Relaxed structures: TaVTe8

In TaVTe8, a fraction x of the Te atoms was replaced by Se. Every composition used one cell of 10 atoms with 8 of these sites, and the atoms and the lattice relaxed.

TaVTe8 (P422), spin-polarized, relaxed in PBE (GPAW):
{"group": "P422", "cell": {"a": 6.554, "c": 6.897}, "sites": [["Ta", "1b", 0, 0, 0.5], ["Te", "8p", 0.1397, 0.3187, 0.2442], ["V", "1a", 0, 0, 0]]}
